Relaxed structures: Ni3S2

Films of Ni3S2 with (0001) faces were cut to different thicknesses. Each has the bulk's composition, and bare surfaces. The in-plane lattice was held at the bulk's, and all atoms relaxed.

Ni3S2 (R32), relaxed in PBE (SIESTA):
{"group": "R32", "cell": {"a": 5.745, "c": 7.123}, "sites": [["Ni", "9e", 0, 0.7446, 0.5], ["S", "6c", 0, 0, 0.2527]]}

The (0001) surface of Ni3S2 (R32), 4.7 Å film, relaxed in PBEsol (GPAW):
10
Lattice="5.64 0 0 -2.82 4.8843 0 0 0 16.5433" pbc="T T F"
S 0 3.256 6.38
Ni 2.18 0.281 7.144
Ni 4.307 1.747 7.144
Ni 1.973 2.856 7.144
S 0 0 7.765
S 2.82 1.628 8.778
Ni -0.64 1.347 9.399
Ni 1.973 3.657 9.399
Ni -1.333 4.765 9.399
S 0 3.256 10.164

The (0001) surface of Ni3S2 (R32), 4.7 Å film, relaxed in PBE (SIESTA):
10
Lattice="5.7449 0 0 -2.8725 4.9752 0 0 0 16.5433" pbc="T T F"
S 0 3.317 6.322
Ni 2.253 0.279 7.142
Ni 4.377 1.812 7.142
Ni 1.988 2.885 7.142
S 0 0 7.727
S 2.872 1.658 8.817
Ni -0.62 1.38 9.402
Ni 1.988 3.749 9.402
Ni -1.368 4.822 9.402
S 0 3.317 10.221

The (0001) surface of Ni3S2 (R32), 7.0 Å film, relaxed in PBE (SIESTA):
15
Lattice="5.7449 0 0 -2.8725 4.9752 0 0 0 18.8775" pbc="T T F"
S 0 3.317 6.392
Ni 2.198 0.304 7.1
Ni 4.382 1.751 7.1
Ni 2.037 2.92 7.1
S 0 0 7.641
S 2.872 1.658 8.724
Ni 1.45 0 9.439
Ni -0.725 1.256 9.439
Ni 2.147 3.719 9.439
S 0 3.317 10.153
S 0 0 11.237
Ni -0.835 2.056 11.778
Ni 1.51 3.224 11.778
Ni -0.675 4.671 11.778
S 2.872 1.658 12.486

The (0001) surface of Ni3S2 (R32), 9.3 Å film, relaxed in PBE (SIESTA):
20
Lattice="5.7449 0 0 -2.8725 4.9752 0 0 0 21.2116" pbc="T T F"
S 0 3.317 6.391
Ni 2.207 0.309 7.09
Ni 4.374 1.757 7.09
Ni 2.036 2.91 7.09
S 0 0 7.602
S 2.872 1.658 8.744
Ni -0.724 1.269 9.421
Ni 2.135 3.713 9.421
Ni -1.411 4.968 9.421
S 0 3.317 10.046
S 0 0 11.165
Ni -0.724 2.047 11.79
Ni 1.461 3.325 11.79
Ni -0.737 4.579 11.79
S 2.872 1.658 12.467
S 0 3.317 13.61
Ni 2.036 0.407 14.122
Ni 4.374 1.56 14.122
Ni 2.207 3.008 14.122
S 0 0 14.821
